Relaxed structures: C22H10Cl4N2

Hydrostatic pressure was applied to C22H10Cl4N2. The atoms and the lattice relaxed at each pressure.

C22H10Cl4N2 (P-1), relaxed in HSE06+D3 (VASP):
{"group": "P-1", "cell": {"a": 7.419, "b": 8.727, "c": 8.88, "alpha": 64.51, "beta": 69.94, "gamma": 73.57}, "sites": [["C", "2i", 0.0122, 0.9249, 0.6722], ["C", "2i", 0.0693, 0.9033, 0.395], ["C", "2i", 0.0817, 0.8282, 0.5665], ["C", "2i", 0.1642, 0.652, 0.6341], ["C", "2i", 0.3298, 0.3811, 0.1512], ["C", "2i", 0.3308, 0.3356, 0.3182], ["C", "2i", 0.4163, 0.1682, 0.4114], ["C", "2i", 0.4165, 0.1178, 0.5831], ["C", "2i", 0.4175, 0.2632, 0.0659], ["C", "2i", 0.4979, 0.9523, 0.6737], ["C", "2i", 0.4986, 0.8983, 0.849], ["Cl", "2i", 0.0265, 0.8318, 0.8796], ["Cl", "2i", 0.1541, 0.783, 0.2707], ["H", "2i", 0.2628, 0.5082, 0.081], ["H", "2i", 0.2657, 0.4253, 0.384], ["H", "2i", 0.352, 0.2096, 0.6468], ["H", "2i", 0.4155, 0.3037, 0.9327], ["H", "2i", 0.4292, 0.9888, 0.9135], ["N", "2i", 0.2304, 0.5088, 0.6888]]}

C22H10Cl4N2 (P-1), relaxed in rVV10 (our DFT code):
{"group": "P-1", "cell": {"a": 7.193, "b": 8.595, "c": 8.753, "alpha": 65.24, "beta": 70.3, "gamma": 74.63}, "sites": [["C", "2i", 0.0144, 0.925, 0.6744], ["C", "2i", 0.0696, 0.9017, 0.3927], ["C", "2i", 0.085, 0.8255, 0.5666], ["C", "2i", 0.1696, 0.6483, 0.6337], ["C", "2i", 0.3248, 0.3856, 0.1483], ["C", "2i", 0.3273, 0.3397, 0.3184], ["C", "2i", 0.4141, 0.2668, 0.06], ["C", "2i", 0.4149, 0.1708, 0.4114], ["C", "2i", 0.416, 0.1196, 0.5861], ["C", "2i", 0.4986, 0.9516, 0.6767], ["C", "2i", 0.4995, 0.897, 0.8545], ["Cl", "2i", 0.0308, 0.831, 0.887], ["Cl", "2i", 0.1563, 0.7777, 0.2642], ["H", "2i", 0.2553, 0.5138, 0.0783], ["H", "2i", 0.2619, 0.4304, 0.3863], ["H", "2i", 0.3513, 0.2125, 0.6519], ["H", "2i", 0.4114, 0.3076, 0.9249], ["H", "2i", 0.4278, 0.9883, 0.9211], ["N", "2i", 0.2378, 0.5032, 0.6885]]}

C22H10Cl4N2 (P-1), relaxed in BEEF-vdW (VASP):
{"group": "P-1", "cell": {"a": 7.725, "b": 8.974, "c": 9.03, "alpha": 64.02, "beta": 69.91, "gamma": 72.33}, "sites": [["C", "2i", 0.0135, 0.9241, 0.6708], ["C", "2i", 0.066, 0.9052, 0.3957], ["C", "2i", 0.0802, 0.8289, 0.5661], ["C", "2i", 0.1608, 0.6549, 0.6329], ["C", "2i", 0.3321, 0.3768, 0.1504], ["C", "2i", 0.3325, 0.3321, 0.3165], ["C", "2i", 0.4168, 0.1667, 0.4106], ["C", "2i", 0.4171, 0.1169, 0.581], ["C", "2i", 0.4189, 0.2599, 0.0675], ["C", "2i", 0.4979, 0.9531, 0.6725], ["C", "2i", 0.4982, 0.9002, 0.8462], ["Cl", "2i", 0.0295, 0.8292, 0.8774], ["Cl", "2i", 0.1468, 0.7865, 0.2722], ["H", "2i", 0.2664, 0.5021, 0.0801], ["H", "2i", 0.2681, 0.4209, 0.38], ["H", "2i", 0.3533, 0.2072, 0.6432], ["H", "2i", 0.4177, 0.2992, 0.936], ["H", "2i", 0.4301, 0.9897, 0.9086], ["N", "2i", 0.2259, 0.5124, 0.6876]]}

C22H10Cl4N2 (P-1), relaxed in r2SCAN+rVV10 (VASP):
{"group": "P-1", "cell": {"a": 7.102, "b": 8.508, "c": 8.695, "alpha": 65.89, "beta": 70.48, "gamma": 75.69}, "sites": [["C", "2i", 0.0125, 0.9272, 0.6745], ["C", "2i", 0.0705, 0.9006, 0.393], ["C", "2i", 0.0837, 0.8271, 0.5668], ["C", "2i", 0.1668, 0.651, 0.6343], ["C", "2i", 0.3271, 0.3829, 0.1512], ["C", "2i", 0.3285, 0.3374, 0.3213], ["C", "2i", 0.4156, 0.1188, 0.5873], ["C", "2i", 0.4156, 0.1696, 0.4128], ["C", "2i", 0.4174, 0.2649, 0.0617], ["C", "2i", 0.4971, 0.8978, 0.8541], ["C", "2i", 0.4977, 0.952, 0.6764], ["Cl", "2i", 0.027, 0.8366, 0.8851], ["Cl", "2i", 0.157, 0.7758, 0.2665], ["H", "2i", 0.2576, 0.5102, 0.0822], ["H", "2i", 0.2622, 0.4272, 0.3908], ["H", "2i", 0.3504, 0.2113, 0.6543], ["H", "2i", 0.4157, 0.3055, 0.9264], ["H", "2i", 0.4243, 0.9887, 0.9215], ["N", "2i", 0.2337, 0.5065, 0.6898]]}

C22H10Cl4N2 (P-1), at 1.5 GPa, relaxed in HSE06+D3 (VASP):
{"group": "P-1", "cell": {"a": 7.038, "b": 8.399, "c": 8.566, "alpha": 65.61, "beta": 70.38, "gamma": 75.62}, "sites": [["C", "2i", 0.0119, 0.926, 0.6771], ["C", "2i", 0.0684, 0.8989, 0.3931], ["C", "2i", 0.0813, 0.8249, 0.569], ["C", "2i", 0.1639, 0.6455, 0.6382], ["C", "2i", 0.3262, 0.3878, 0.1465], ["C", "2i", 0.329, 0.3418, 0.318], ["C", "2i", 0.4158, 0.1199, 0.5881], ["C", "2i", 0.4168, 0.1719, 0.4111], ["C", "2i", 0.4177, 0.2688, 0.0557], ["C", "2i", 0.4955, 0.895, 0.8592], ["C", "2i", 0.4968, 0.9506, 0.6787], ["Cl", "2i", 0.0239, 0.8344, 0.8906], ["Cl", "2i", 0.1497, 0.7722, 0.2675], ["H", "2i", 0.2552, 0.516, 0.0764], ["H", "2i", 0.2623, 0.4321, 0.3883], ["H", "2i", 0.3505, 0.213, 0.6558], ["H", "2i", 0.4159, 0.3105, 0.9185], ["H", "2i", 0.4216, 0.9864, 0.9273], ["N", "2i", 0.231, 0.4996, 0.6938]]}

C22H10Cl4N2 (P-1), at 1.5 GPa, relaxed in rVV10 (our DFT code):
{"group": "P-1", "cell": {"a": 6.913, "b": 8.387, "c": 8.542, "alpha": 65.8, "beta": 70.01, "gamma": 75.64}, "sites": [["C", "2i", 0.0136, 0.9254, 0.6781], ["C", "2i", 0.0695, 0.8989, 0.3911], ["C", "2i", 0.085, 0.823, 0.5683], ["C", "2i", 0.1705, 0.6435, 0.636], ["C", "2i", 0.3205, 0.3924, 0.1475], ["C", "2i", 0.3249, 0.3449, 0.3209], ["C", "2i", 0.413, 0.2738, 0.054], ["C", "2i", 0.4149, 0.1738, 0.4123], ["C", "2i", 0.4153, 0.1202, 0.5909], ["C", "2i", 0.4978, 0.892, 0.8617], ["C", "2i", 0.498, 0.9491, 0.6802], ["Cl", "2i", 0.0266, 0.8319, 0.8956], ["Cl", "2i", 0.154, 0.7703, 0.2618], ["H", "2i", 0.2468, 0.5216, 0.0788], ["H", "2i", 0.2579, 0.4351, 0.3933], ["H", "2i", 0.3498, 0.2135, 0.6605], ["H", "2i", 0.4101, 0.3163, 0.916], ["H", "2i", 0.4223, 0.9834, 0.9318], ["N", "2i", 0.2404, 0.4966, 0.6909]]}

C22H10Cl4N2 (P-1), at 1.5 GPa, relaxed in r2SCAN+D3(BJ) (our DFT code):
{"group": "P-1", "cell": {"a": 6.9, "b": 8.313, "c": 8.511, "alpha": 66.37, "beta": 70.71, "gamma": 76.77}, "sites": [["C", "2i", 0.0116, 0.9273, 0.6776], ["C", "2i", 0.0709, 0.8984, 0.3918], ["C", "2i", 0.0837, 0.8249, 0.5685], ["C", "2i", 0.1671, 0.6466, 0.637], ["C", "2i", 0.3239, 0.3884, 0.1497], ["C", "2i", 0.3264, 0.3416, 0.3224], ["C", "2i", 0.4144, 0.1192, 0.591], ["C", "2i", 0.4154, 0.172, 0.4132], ["C", "2i", 0.4171, 0.2706, 0.0563], ["C", "2i", 0.495, 0.8936, 0.8602], ["C", "2i", 0.4967, 0.9499, 0.6794], ["Cl", "2i", 0.0235, 0.8365, 0.8929], ["Cl", "2i", 0.1565, 0.7698, 0.2641], ["H", "2i", 0.2512, 0.5161, 0.0814], ["H", "2i", 0.2584, 0.4307, 0.3952], ["H", "2i", 0.3481, 0.2116, 0.6608], ["H", "2i", 0.4154, 0.3126, 0.9189], ["H", "2i", 0.4194, 0.9842, 0.9301], ["N", "2i", 0.2342, 0.5008, 0.6931]]}

C22H10Cl4N2 (P-1), at 1.5 GPa, relaxed in BEEF-vdW (VASP):
{"group": "P-1", "cell": {"a": 7.25, "b": 8.627, "c": 8.758, "alpha": 64.74, "beta": 69.46, "gamma": 74.53}, "sites": [["C", "2i", 0.0134, 0.9254, 0.6748], ["C", "2i", 0.0646, 0.9007, 0.3947], ["C", "2i", 0.0795, 0.8255, 0.5686], ["C", "2i", 0.161, 0.6486, 0.6369], ["C", "2i", 0.3284, 0.3834, 0.1472], ["C", "2i", 0.3314, 0.3385, 0.3168], ["C", "2i", 0.4172, 0.2648, 0.0597], ["C", "2i", 0.4174, 0.1703, 0.4105], ["C", "2i", 0.4182, 0.1195, 0.585], ["C", "2i", 0.4981, 0.898, 0.8541], ["C", "2i", 0.4983, 0.952, 0.6763], ["Cl", "2i", 0.0271, 0.8318, 0.8867], ["Cl", "2i", 0.1417, 0.7754, 0.271], ["H", "2i", 0.2595, 0.51, 0.0773], ["H", "2i", 0.2671, 0.4285, 0.3839], ["H", "2i", 0.355, 0.2115, 0.6503], ["H", "2i", 0.4154, 0.3049, 0.9251], ["H", "2i", 0.4272, 0.9889, 0.9196], ["N", "2i", 0.2279, 0.5037, 0.6923]]}

C22H10Cl4N2 (P-1), at 1.5 GPa, relaxed in r2SCAN+rVV10 (VASP):
{"group": "P-1", "cell": {"a": 6.845, "b": 8.296, "c": 8.489, "alpha": 66.3, "beta": 70.35, "gamma": 76.73}, "sites": [["C", "2i", 0.0121, 0.9271, 0.6783], ["C", "2i", 0.07, 0.8979, 0.3915], ["C", "2i", 0.0836, 0.8242, 0.5686], ["C", "2i", 0.1674, 0.6455, 0.6371], ["C", "2i", 0.3234, 0.3892, 0.148], ["C", "2i", 0.3266, 0.3429, 0.3213], ["C", "2i", 0.4149, 0.1203, 0.5909], ["C", "2i", 0.4158, 0.1728, 0.4125], ["C", "2i", 0.417, 0.2705, 0.0545], ["C", "2i", 0.495, 0.8943, 0.8613], ["C", "2i", 0.4969, 0.9502, 0.6799], ["Cl", "2i", 0.0241, 0.8362, 0.8937], ["Cl", "2i", 0.1535, 0.7687, 0.2643], ["H", "2i", 0.25, 0.5175, 0.0792], ["H", "2i", 0.2587, 0.4327, 0.3944], ["H", "2i", 0.349, 0.2136, 0.6608], ["H", "2i", 0.4152, 0.3124, 0.9163], ["H", "2i", 0.4184, 0.9858, 0.9312], ["N", "2i", 0.2354, 0.4988, 0.6936]]}

C22H10Cl4N2 (P-1), at 3 GPa, relaxed in HSE06+D3 (VASP):
{"group": "P-1", "cell": {"a": 6.82, "b": 8.28, "c": 8.436, "alpha": 65.69, "beta": 69.71, "gamma": 75.88}, "sites": [["C", "2i", 0.0126, 0.9257, 0.6795], ["C", "2i", 0.0676, 0.8972, 0.392], ["C", "2i", 0.082, 0.8229, 0.5698], ["C", "2i", 0.1666, 0.6419, 0.639], ["C", "2i", 0.3236, 0.3915, 0.1434], ["C", "2i", 0.3282, 0.3458, 0.3168], ["C", "2i", 0.4165, 0.1221, 0.5895], ["C", "2i", 0.4169, 0.2711, 0.0507], ["C", "2i", 0.4173, 0.1742, 0.4102], ["C", "2i", 0.4948, 0.8944, 0.8636], ["C", "2i", 0.4969, 0.9503, 0.6807], ["Cl", "2i", 0.0235, 0.834, 0.8961], ["Cl", "2i", 0.1466, 0.7676, 0.266], ["H", "2i", 0.25, 0.5206, 0.0732], ["H", "2i", 0.2611, 0.437, 0.3889], ["H", "2i", 0.3519, 0.2167, 0.6584], ["H", "2i", 0.4152, 0.3131, 0.9117], ["H", "2i", 0.4183, 0.987, 0.933], ["N", "2i", 0.2361, 0.4946, 0.6941]]}

C22H10Cl4N2 (P-1), at 3 GPa, relaxed in rVV10 (our DFT code):
{"group": "P-1", "cell": {"a": 6.748, "b": 8.269, "c": 8.423, "alpha": 65.97, "beta": 69.47, "gamma": 76.23}, "sites": [["C", "2i", 0.0134, 0.9257, 0.6803], ["C", "2i", 0.067, 0.8967, 0.3909], ["C", "2i", 0.0832, 0.8211, 0.5698], ["C", "2i", 0.1685, 0.6401, 0.6382], ["C", "2i", 0.3211, 0.3944, 0.1439], ["C", "2i", 0.3277, 0.3481, 0.3187], ["C", "2i", 0.4149, 0.2743, 0.0491], ["C", "2i", 0.4171, 0.1226, 0.5916], ["C", "2i", 0.4174, 0.1758, 0.4109], ["C", "2i", 0.4954, 0.8925, 0.8658], ["C", "2i", 0.4972, 0.9494, 0.6821], ["Cl", "2i", 0.0238, 0.8324, 0.9009], ["Cl", "2i", 0.1448, 0.764, 0.263], ["H", "2i", 0.2454, 0.5238, 0.0749], ["H", "2i", 0.261, 0.4392, 0.3925], ["H", "2i", 0.3526, 0.2173, 0.662], ["H", "2i", 0.4123, 0.3166, 0.9094], ["H", "2i", 0.4175, 0.9851, 0.9368], ["N", "2i", 0.2392, 0.492, 0.6936]]}

C22H10Cl4N2 (P-1), at 3 GPa, relaxed in r2SCAN+D3(BJ) (our DFT code):
{"group": "P-1", "cell": {"a": 6.724, "b": 8.194, "c": 8.39, "alpha": 66.42, "beta": 70.12, "gamma": 77.19}, "sites": [["C", "2i", 0.012, 0.927, 0.6799], ["C", "2i", 0.0687, 0.8965, 0.3912], ["C", "2i", 0.0828, 0.8226, 0.5697], ["C", "2i", 0.1666, 0.6425, 0.6387], ["C", "2i", 0.3228, 0.3918, 0.1463], ["C", "2i", 0.3277, 0.3456, 0.3206], ["C", "2i", 0.4159, 0.1215, 0.592], ["C", "2i", 0.4171, 0.1744, 0.412], ["C", "2i", 0.4172, 0.2725, 0.0513], ["C", "2i", 0.494, 0.8932, 0.8644], ["C", "2i", 0.4966, 0.9497, 0.6814], ["Cl", "2i", 0.0221, 0.8358, 0.8984], ["Cl", "2i", 0.149, 0.7645, 0.2639], ["H", "2i", 0.2479, 0.5202, 0.0777], ["H", "2i", 0.2601, 0.4356, 0.3949], ["H", "2i", 0.3506, 0.2153, 0.6628], ["H", "2i", 0.4154, 0.3147, 0.9121], ["H", "2i", 0.4161, 0.985, 0.9353], ["N", "2i", 0.2351, 0.4954, 0.695]]}

C22H10Cl4N2 (P-1), at 3 GPa, relaxed in BEEF-vdW (VASP):
{"group": "P-1", "cell": {"a": 6.953, "b": 8.461, "c": 8.619, "alpha": 65.07, "beta": 69.11, "gamma": 75.16}, "sites": [["C", "2i", 0.014, 0.9254, 0.677], ["C", "2i", 0.0656, 0.8988, 0.3933], ["C", "2i", 0.0817, 0.8235, 0.5691], ["C", "2i", 0.1658, 0.6448, 0.6372], ["C", "2i", 0.3257, 0.3868, 0.1438], ["C", "2i", 0.3301, 0.3426, 0.3152], ["C", "2i", 0.4166, 0.2663, 0.0549], ["C", "2i", 0.4176, 0.1727, 0.4094], ["C", "2i", 0.4183, 0.1222, 0.586], ["C", "2i", 0.4972, 0.8985, 0.8581], ["C", "2i", 0.4982, 0.9523, 0.6781], ["Cl", "2i", 0.0266, 0.832, 0.8916], ["Cl", "2i", 0.142, 0.7704, 0.2689], ["H", "2i", 0.2539, 0.5143, 0.0736], ["H", "2i", 0.2649, 0.4339, 0.3837], ["H", "2i", 0.3552, 0.2161, 0.6522], ["H", "2i", 0.4149, 0.3063, 0.9186], ["H", "2i", 0.4236, 0.9911, 0.9244], ["N", "2i", 0.2353, 0.4983, 0.6924]]}

C22H10Cl4N2 (P-1), at 3 GPa, relaxed in r2SCAN+rVV10 (VASP):
{"group": "P-1", "cell": {"a": 6.686, "b": 8.183, "c": 8.377, "alpha": 66.37, "beta": 69.78, "gamma": 77.15}, "sites": [["C", "2i", 0.0124, 0.9269, 0.6804], ["C", "2i", 0.0678, 0.8961, 0.391], ["C", "2i", 0.0827, 0.8222, 0.5697], ["C", "2i", 0.1668, 0.6419, 0.6386], ["C", "2i", 0.3225, 0.3922, 0.145], ["C", "2i", 0.328, 0.3466, 0.3197], ["C", "2i", 0.4165, 0.1225, 0.5919], ["C", "2i", 0.4174, 0.2723, 0.0499], ["C", "2i", 0.4175, 0.175, 0.4114], ["C", "2i", 0.4936, 0.8938, 0.8653], ["C", "2i", 0.4967, 0.95, 0.6817], ["Cl", "2i", 0.0225, 0.8356, 0.8988], ["Cl", "2i", 0.146, 0.7635, 0.2645], ["H", "2i", 0.2468, 0.521, 0.0761], ["H", "2i", 0.2603, 0.4372, 0.3944], ["H", "2i", 0.3516, 0.2171, 0.6628], ["H", "2i", 0.4146, 0.9865, 0.9361], ["H", "2i", 0.4158, 0.3143, 0.9101], ["N", "2i", 0.2358, 0.4939, 0.6956]]}

C22H10Cl4N2 (P-1), at 6 GPa, relaxed in HSE06+D3 (VASP):
{"group": "P-1", "cell": {"a": 6.555, "b": 8.149, "c": 8.258, "alpha": 65.85, "beta": 68.34, "gamma": 75.96}, "sites": [["C", "2i", 0.0129, 0.926, 0.6828], ["C", "2i", 0.0649, 0.8944, 0.3911], ["C", "2i", 0.0811, 0.8205, 0.5714], ["C", "2i", 0.1685, 0.6379, 0.64], ["C", "2i", 0.3209, 0.3968, 0.1414], ["C", "2i", 0.3299, 0.3514, 0.3168], ["C", "2i", 0.4156, 0.275, 0.045], ["C", "2i", 0.4195, 0.1245, 0.5922], ["C", "2i", 0.4197, 0.1774, 0.4097], ["C", "2i", 0.4944, 0.8926, 0.8695], ["C", "2i", 0.4975, 0.9495, 0.6834], ["Cl", "2i", 0.021, 0.8346, 0.9039], ["Cl", "2i", 0.136, 0.7593, 0.2667], ["H", "2i", 0.2438, 0.5269, 0.0717], ["H", "2i", 0.2643, 0.4434, 0.3919], ["H", "2i", 0.3569, 0.2207, 0.6633], ["H", "2i", 0.4138, 0.3178, 0.9034], ["H", "2i", 0.4144, 0.9866, 0.9413], ["N", "2i", 0.243, 0.4897, 0.6935]]}

C22H10Cl4N2 (P-1), at 6 GPa, relaxed in rVV10 (our DFT code):
{"group": "P-1", "cell": {"a": 6.535, "b": 8.184, "c": 8.266, "alpha": 65.92, "beta": 67.58, "gamma": 75.85}, "sites": [["C", "2i", 0.013, 0.9264, 0.6835], ["C", "2i", 0.0626, 0.8935, 0.391], ["C", "2i", 0.0805, 0.8188, 0.5721], ["C", "2i", 0.1676, 0.6366, 0.6406], ["C", "2i", 0.321, 0.3983, 0.141], ["C", "2i", 0.3329, 0.3532, 0.317], ["C", "2i", 0.4157, 0.2764, 0.0431], ["C", "2i", 0.4218, 0.1255, 0.5931], ["C", "2i", 0.4219, 0.1787, 0.4094], ["C", "2i", 0.4934, 0.8921, 0.8717], ["C", "2i", 0.4973, 0.9493, 0.6846], ["Cl", "2i", 0.0194, 0.8337, 0.9087], ["Cl", "2i", 0.1275, 0.7544, 0.2674], ["H", "2i", 0.242, 0.5283, 0.0725], ["H", "2i", 0.269, 0.4456, 0.393], ["H", "2i", 0.3606, 0.2222, 0.6649], ["H", "2i", 0.4117, 0.986, 0.9449], ["H", "2i", 0.4137, 0.3192, 0.9009], ["N", "2i", 0.2431, 0.488, 0.695]]}

C22H10Cl4N2 (P-1), at 6 GPa, relaxed in r2SCAN+D3(BJ) (our DFT code):
{"group": "P-1", "cell": {"a": 6.501, "b": 8.109, "c": 8.235, "alpha": 66.24, "beta": 68.23, "gamma": 76.7}, "sites": [["C", "2i", 0.0123, 0.927, 0.6831], ["C", "2i", 0.064, 0.8936, 0.391], ["C", "2i", 0.0805, 0.8199, 0.5717], ["C", "2i", 0.1665, 0.6382, 0.6406], ["C", "2i", 0.3218, 0.3966, 0.1429], ["C", "2i", 0.3321, 0.3515, 0.3186], ["C", "2i", 0.4168, 0.2754, 0.0451], ["C", "2i", 0.4206, 0.1247, 0.5934], ["C", "2i", 0.421, 0.1778, 0.4104], ["C", "2i", 0.4932, 0.8924, 0.8702], ["C", "2i", 0.4973, 0.9494, 0.6838], ["Cl", "2i", 0.0192, 0.8356, 0.9062], ["Cl", "2i", 0.1325, 0.7556, 0.267], ["H", "2i", 0.2437, 0.526, 0.0746], ["H", "2i", 0.2673, 0.4431, 0.395], ["H", "2i", 0.3586, 0.2206, 0.6656], ["H", "2i", 0.412, 0.9858, 0.943], ["H", "2i", 0.4153, 0.3181, 0.9034], ["N", "2i", 0.2402, 0.4902, 0.6958]]}

C22H10Cl4N2 (P-1), at 6 GPa, relaxed in BEEF-vdW (VASP):
{"group": "P-1", "cell": {"a": 6.633, "b": 8.275, "c": 8.415, "alpha": 65.45, "beta": 68.24, "gamma": 75.66}, "sites": [["C", "2i", 0.0144, 0.9253, 0.6804], ["C", "2i", 0.0644, 0.8962, 0.3917], ["C", "2i", 0.0823, 0.8208, 0.5701], ["C", "2i", 0.1692, 0.64, 0.6379], ["C", "2i", 0.3229, 0.3924, 0.1404], ["C", "2i", 0.3308, 0.3486, 0.3142], ["C", "2i", 0.4165, 0.2701, 0.0479], ["C", "2i", 0.4196, 0.1762, 0.4084], ["C", "2i", 0.4202, 0.1251, 0.5885], ["C", "2i", 0.4953, 0.897, 0.8648], ["C", "2i", 0.4981, 0.9515, 0.6812], ["Cl", "2i", 0.0246, 0.8318, 0.8995], ["Cl", "2i", 0.1358, 0.763, 0.2675], ["H", "2i", 0.247, 0.5209, 0.0705], ["H", "2i", 0.2657, 0.441, 0.3857], ["H", "2i", 0.3587, 0.2209, 0.6567], ["H", "2i", 0.415, 0.3109, 0.9089], ["H", "2i", 0.4177, 0.9912, 0.9333], ["N", "2i", 0.2431, 0.492, 0.6925]]}

C22H10Cl4N2 (P-1), at 6 GPa, relaxed in r2SCAN+rVV10 (VASP):
{"group": "P-1", "cell": {"a": 6.479, "b": 8.101, "c": 8.221, "alpha": 66.27, "beta": 67.97, "gamma": 76.72}, "sites": [["C", "2i", 0.0124, 0.9272, 0.6836], ["C", "2i", 0.0632, 0.8931, 0.3909], ["C", "2i", 0.0799, 0.8197, 0.5719], ["C", "2i", 0.1659, 0.638, 0.6408], ["C", "2i", 0.322, 0.3967, 0.1419], ["C", "2i", 0.3331, 0.3522, 0.3178], ["C", "2i", 0.4176, 0.2749, 0.0438], ["C", "2i", 0.4213, 0.1254, 0.5934], ["C", "2i", 0.4218, 0.1782, 0.4099], ["C", "2i", 0.4923, 0.8931, 0.8711], ["C", "2i", 0.4972, 0.9497, 0.6841], ["Cl", "2i", 0.0189, 0.836, 0.9065], ["Cl", "2i", 0.1288, 0.7544, 0.2681], ["H", "2i", 0.2431, 0.5262, 0.0734], ["H", "2i", 0.2684, 0.4442, 0.3946], ["H", "2i", 0.3596, 0.222, 0.6658], ["H", "2i", 0.4098, 0.987, 0.9441], ["H", "2i", 0.4165, 0.3175, 0.9014], ["N", "2i", 0.2402, 0.4894, 0.6966]]}
